Monoclinic LaYSc2O8 from first principles

This crystal was built from YScO4 (Cm) by replacing 50% of the Y by La in an ordered pattern.

Structure relaxed by r2SCAN in the program VASP. Also run on that structure: the hybrid HSE06 (Quantum ESPRESSO). Relaxed separately: PBEsol (VASP).

Computing times, on virtual CPUs of a shared Intel Xeon server
Method | k-points | One run
r2SCAN (VASP) | 7×4×7 | not given
PBEsol (VASP) | 7×4×7 | not given
rSCAN (Quantum ESPRESSO) | 7×4×7 | 11 min on 16 CPUs
r2SCAN-L (VASP) | 7×4×7 | not given
HSE06 (Quantum ESPRESSO) | 4×2×4 | 28 min on 16 CPUs
LC-ωPBE (VASP) | 4×2×4 | not given
HSE06+BSE (VASP) | 6×4×6 | not given
One run is the wall time to compute the 12-atom cell from scratch, at fixed geometry with those k-points, plus any analysis of its bands, orbitals and charges, which differs between methods. The time of a method with +BSE in its name includes its semilocal bands and screening, but not the run whose gap it borrows.

Optical values are for the mean permittivity over polarisations, from direct transitions, broadened by 0.1 eV or more, and lack excitons, local fields and phonons. They have a k-mesh of their own (10×6×10), which can leave them a few per cent off. For HSE06 they come from the transitions of r2SCAN, all moved by the difference between the direct gaps, which can jump by a few tenths of an eV where that gap changes its k-point or its bands. The onset of absorption is not the band gap. In tests on known crystals, it was typically 23% too low in PBEsol and 8% too low in r2SCAN, but 9% too high with the hybrid HSE06.

Band gap (eV): r2SCAN gives 3.85, HSE06 gives 5.19, PBEsol gives 3.30
Formation energy (eV/atom): r2SCAN gives −3.135, PBEsol gives −2.963
Volume per atom (Å³): r2SCAN gives 12.41, PBEsol gives 12.16
Onset of strong absorption (10 per μm), in eV: r2SCAN gives 4.43, HSE06 gives 5.69, PBEsol gives 3.91

In r2SCAN the gap is nearly direct in this ordered cell; the valence edge is mainly O p; the conduction edge is mainly O p and Sc d. LC-ωPBE typically makes a semiconductor's gap 4.5 eV too wide. The hybrid LC-ωPBE in the program VASP disagrees on the band gap, giving 10.99 eV. Excitons were added by the Bethe-Salpeter equation (HSE06+BSE, in VASP), on PBEsol bands moved rigidly to the gap of HSE06. The equation's k-mesh and limited bands can put its refractive index 5% off, or 10% near the absorption edge. HSE06's gap is often 1 to 3 eV too narrow in a wide-gap crystal, and about 1 eV in a thin film, which puts the excitons too low by as much, and an index up to 15% too high. In HSE06+BSE, the mean refractive index at 589 nm is 2.13.

At 0 K, the machine-learned potential SevenNet-0 finds no imaginary vibration in a supercell of 24 atoms. Its r2SCAN energy of mixing from YScO4 and LaScO4 in the Cm structure is +13 meV/atom.

The crystal is monoclinic (Cm). Its primitive cell in extended XYZ format, in Å:
12
Lattice="3.6959 0 0 0 -6.6655 -0.0732 1.8479 2.656 -6.0147" pbc="T T T"
O 3.696 -0.631 -3.693
O 1.848 -3.993 -3.713
O 3.696 -2.707 -5.384
O 1.848 0.463 -5.439
O 3.696 -4.104 -1.419
O 1.848 -0.759 -1.494
O 3.696 -5.353 -2.238
O 1.848 -2.105 -2.1
Sc 3.696 -2.78 -3.287
Sc 1.848 0.55 -3.316
La 3.696 -6.576 -0.114
Y 3.696 -0.628 -6.029